Relaxed structures: MgSnN2

In MgSnN2, every N atom was replaced by P or As. Each began in the structure of MgSnN2, and the atoms and the lattice relaxed within its symmetry.

MgSnP2 (P3m1), relaxed in PBE (VASP):
{"group": "P3m1", "cell": {"a": 4.168, "c": 6.826}, "sites": [["Mg", "1a", 0, 0, 0.4759], ["P", "1a", 0, 0, 0.8679], ["P", "1c", "2/3", "1/3", 0.3878], ["Sn", "1c", "2/3", "1/3", 0.0285]]}
